Relaxed structures: CaCu11Si

One point defect at a time was put into CaCu11Si: Si-on-Cu antisite (next to 8 Cu and 2 Si); Cu vacancy (next to 10 Cu); H interstitial. The perfect cell has 26 atoms. Its lattice was held, and the atoms relaxed.

CaCu11Si (P-1), relaxed in r2SCAN:
{"group": "P-1", "cell": {"a": 4.743, "b": 6.369, "c": 6.408, "alpha": 82.56, "beta": 69.64, "gamma": 68.14}, "sites": [["Ca", "1a", 0, 0, 0], ["Cu", "1b", 0, 0, 0.5], ["Cu", "1c", 0, 0.5, 0], ["Cu", "1e", 0.5, 0.5, 0], ["Cu", "2i", 0.0084, 0.6435, 0.355], ["Cu", "2i", 0.2812, 0.2271, 0.2287], ["Cu", "2i", 0.3474, 0.6432, 0.6451], ["Cu", "2i", 0.492, 0.2269, 0.7714], ["Si", "1f", 0.5, 0, 0.5]]}

CaCu11Si (P-1), relaxed in PBEsol:
{"group": "P-1", "cell": {"a": 4.726, "b": 6.337, "c": 6.374, "alpha": 82.56, "beta": 69.68, "gamma": 68.1}, "sites": [["Ca", "1a", 0, 0, 0], ["Cu", "1b", 0, 0, 0.5], ["Cu", "1c", 0, 0.5, 0], ["Cu", "1e", 0.5, 0.5, 0], ["Cu", "2i", 0.0096, 0.6434, 0.3544], ["Cu", "2i", 0.283, 0.2255, 0.2271], ["Cu", "2i", 0.3464, 0.6431, 0.6457], ["Cu", "2i", 0.4918, 0.2252, 0.773], ["Si", "1f", 0.5, 0, 0.5]]}

CaCu11Si (P-1), relaxed in r2SCAN+D3(BJ):
{"group": "P-1", "cell": {"a": 4.709, "b": 6.316, "c": 6.354, "alpha": 82.52, "beta": 69.57, "gamma": 68.11}, "sites": [["Ca", "1a", 0, 0, 0], ["Cu", "1b", 0, 0, 0.5], ["Cu", "1c", 0, 0.5, 0], ["Cu", "1e", 0.5, 0.5, 0], ["Cu", "2i", 0.0076, 0.6435, 0.3551], ["Cu", "2i", 0.2829, 0.2252, 0.2266], ["Cu", "2i", 0.3483, 0.6433, 0.645], ["Cu", "2i", 0.4922, 0.2251, 0.7735], ["Si", "1f", 0.5, 0, 0.5]]}

A neutral Si-on-Cu antisite (next to 8 Cu and 2 Si) in CaCu11Si (P-1), 26-atom cell, relaxed in r2SCAN:
26
Lattice="2.3715 -5.9115 -0.0018 2.5184 0 6.0056 -6.9677 0 6.0129" pbc="T T T"
Cu 2.376 -3.845 2.141
Cu -0.015 -2.084 2.143
Si -1.112 0 3.005
Cu 0.162 -3.827 3.864
Cu -2.229 -2.067 3.867
Cu -2.219 -4.537 4.623
Cu -4.599 -1.35 4.642
Cu 0.139 -1.315 4.635
Cu 2.498 -4.623 4.651
Ca 0.107 -5.909 6.008
Cu -3.41 -2.956 6.01
Cu 1.333 -2.956 6.006
Cu 3.699 -2.971 6.005
Cu -1.033 -2.941 6.008
Ca -6.928 -0.002 6.012
Cu -2.222 -4.561 7.378
Cu 2.527 -4.596 7.378
Cu -4.602 -1.374 7.397
Cu 0.167 -1.289 7.362
Cu 0.176 -3.79 8.138
Cu -2.164 -2.103 8.141
Si 1.332 -5.904 8.993
Si -5.634 -0.007 9.033
Cu -3.337 0 9.014
Cu -2.138 -3.808 9.885
Cu -4.479 -2.121 9.888

A neutral Si-on-Cu antisite (next to 8 Cu and 2 Si) in CaCu11Si (P-1), 26-atom cell, relaxed in PBEsol:
26
Lattice="2.3631 -5.8796 -0.0003 2.5134 0 5.9767 -6.9392 0 5.9779" pbc="T T T"
Cu 2.368 -3.822 2.125
Cu -0.014 -2.075 2.127
Si -1.106 0 2.989
Cu 0.164 -3.804 3.85
Cu -2.218 -2.058 3.852
Cu 2.495 -4.601 4.635
Cu -2.207 -4.527 4.611
Cu -4.579 -1.331 4.627
Cu 0.144 -1.303 4.618
Ca 0.114 -5.878 5.979
Cu 3.69 -2.953 5.978
Cu -3.394 -2.94 5.977
Cu -1.026 -2.926 5.976
Cu 1.332 -2.94 5.977
Ca -6.903 -0.002 5.976
Cu 2.52 -4.576 7.336
Cu -2.21 -4.548 7.328
Cu -4.582 -1.353 7.344
Cu 0.168 -1.279 7.318
Cu 0.173 -3.769 8.095
Cu -2.161 -2.093 8.095
Si 1.33 -5.873 8.946
Si -5.606 -0.006 8.986
Cu -3.319 0 8.966
Cu -2.114 -3.786 9.837
Cu -4.449 -2.11 9.837

A neutral Cu vacancy (next to 10 Cu) in CaCu11Si (P-1), 26-atom cell, relaxed in r2SCAN:
25
Lattice="2.3715 -5.9115 -0.0018 2.5184 0 6.0056 -6.9677 0 6.0129" pbc="T T T"
Cu 2.377 -3.805 2.146
Cu 0.048 -2.114 2.116
Si -1.116 -5.905 3.031
Cu -1.112 0 3.005
Cu 0.099 -3.798 3.891
Cu -2.23 -2.106 3.861
Cu -2.271 -4.515 4.65
Cu 0.164 -1.348 4.623
Cu 2.537 -4.583 4.65
Cu -4.536 -1.385 4.681
Ca 0.134 -5.899 6.012
Cu -5.691 -2.997 6.017
Cu 1.333 -2.956 6.006
Cu -1.13 -2.914 6.003
Ca -6.954 -0.012 6.008
Cu -2.285 -4.527 7.339
Cu 2.501 -4.563 7.39
Cu -4.55 -1.397 7.37
Cu 0.129 -1.328 7.363
Cu 0.112 -3.786 8.131
Cu -2.185 -2.101 8.167
Si -5.705 -0.007 8.989
Cu -3.337 0 9.014
Cu -2.118 -3.81 9.859
Cu -4.414 -2.126 9.895

A neutral Cu vacancy (next to 10 Cu) in CaCu11Si (P-1), 26-atom cell, relaxed in PBEsol:
25
Lattice="2.3631 -5.8796 -0.0003 2.5134 0 5.9767 -6.9392 0 5.9779" pbc="T T T"
Cu 2.369 -3.784 2.132
Cu 0.048 -2.103 2.1
Si -1.111 -5.868 3.018
Cu -1.106 0 2.989
Cu -2.219 -2.096 3.845
Cu 0.102 -3.776 3.877
Cu 2.533 -4.567 4.634
Cu -2.266 -4.498 4.639
Cu 0.167 -1.333 4.608
Cu -4.512 -1.367 4.664
Ca 0.14 -5.863 5.981
Cu -5.661 -2.987 5.982
Cu -1.128 -2.892 5.973
Cu 1.332 -2.94 5.977
Cu -2.277 -4.513 7.291
Cu 2.497 -4.546 7.346
Cu -4.523 -1.381 7.316
Cu 0.131 -1.312 7.319
Cu 0.113 -3.765 8.085
Cu -2.181 -2.092 8.118
Si -5.678 -0.011 8.937
Cu -3.319 0 8.966
Cu -2.095 -3.788 9.814
Cu -4.389 -2.115 9.847
Ca -4.415 -0.017 11.95

A neutral H interstitial in CaCu11Si (P-1), 26-atom cell, relaxed in r2SCAN:
27
Lattice="2.3715 -5.9115 -0.0018 2.5184 0 6.0056 -6.9677 0 6.0129" pbc="T T T"
Cu 1.17 -2.928 0.005
Cu 2.369 -3.814 2.146
Cu -0.013 -2.112 2.14
Si -1.119 -5.896 3.027
Cu -1.128 0 3.005
Si 1.234 -0.016 2.981
Cu 0.128 -3.8 3.867
Cu -2.254 -2.097 3.861
Cu -2.244 -4.554 4.621
Cu -4.602 -1.347 4.628
Cu 2.519 -4.592 4.656
Cu 0.137 -1.328 4.654
Ca -4.575 -5.909 6.006
Cu -3.426 -2.956 6.01
Cu -1.054 -2.983 6.002
Cu 1.317 -2.956 6.006
Ca -2.278 -0.003 6.015
H 0.131 0 6.007
Cu -2.25 -4.565 7.392
Cu 2.497 -4.584 7.359
Cu -4.608 -1.357 7.399
Cu 0.115 -1.32 7.357
Cu 0.151 -3.792 8.131
Cu -2.208 -2.106 8.141
Cu -3.353 0 9.014
Cu -2.126 -3.805 9.885
Cu -4.484 -2.12 9.895

A neutral H interstitial in CaCu11Si (P-1), 26-atom cell, relaxed in PBEsol:
27
Lattice="2.3631 -5.8796 -0.0003 2.5134 0 5.9767 -6.9392 0 5.9779" pbc="T T T"
Cu 1.165 -2.916 0.005
Cu 2.358 -3.79 2.13
Cu -0.013 -2.1 2.125
Si -1.114 -5.866 3.01
Cu -1.122 0 2.989
Si 1.233 -0.014 2.967
Cu -2.24 -2.089 3.847
Cu 0.132 -3.78 3.852
Cu 2.514 -4.569 4.634
Cu -2.231 -4.543 4.609
Cu -4.582 -1.329 4.613
Cu 0.141 -1.317 4.633
Ca -4.559 -5.877 5.972
Cu -1.046 -2.964 5.972
Cu -3.41 -2.94 5.977
Cu 1.316 -2.94 5.977
Ca -2.261 -0.002 5.983
H 0.135 0 5.977
Cu -2.238 -4.551 7.342
Cu 2.491 -4.563 7.32
Cu -4.589 -1.337 7.345
Cu 0.119 -1.31 7.319
Cu 0.15 -3.774 8.09
Cu -2.202 -2.096 8.095
Cu -3.335 0 8.966
Cu -2.105 -3.784 9.836
Cu -4.457 -2.106 9.842

A neutral H interstitial in CaCu11Si (P-1), 26-atom cell, relaxed in r2SCAN+D3(BJ):
27
Lattice="2.3543 -5.8603 -0.0027 2.4979 0 5.9521 -6.9194 0 5.9629" pbc="T T T"
Cu 1.161 -2.904 0.004
Cu 2.355 -3.778 2.123
Cu -0.007 -2.092 2.121
Si -1.113 -5.846 3
Cu -1.121 0 2.979
Si 1.225 -0.015 2.955
Cu 0.12 -3.769 3.834
Cu -2.242 -2.082 3.832
Cu 2.497 -4.553 4.614
Cu -2.231 -4.53 4.598
Cu -4.572 -1.323 4.603
Cu 0.133 -1.314 4.616
Ca -4.549 -5.857 5.955
Cu -1.048 -2.956 5.951
Cu -3.404 -2.93 5.959
Cu 1.305 -2.93 5.953
Ca -2.258 -0.003 5.963
H 0.128 0 5.955
Cu -2.235 -4.537 7.314
Cu 2.477 -4.546 7.291
Cu -4.576 -1.331 7.319
Cu 0.113 -1.308 7.293
Cu 0.149 -3.763 8.063
Cu -2.194 -2.088 8.072
Cu -3.332 0 8.936
Cu -2.115 -3.772 9.798
Cu -4.458 -2.097 9.807
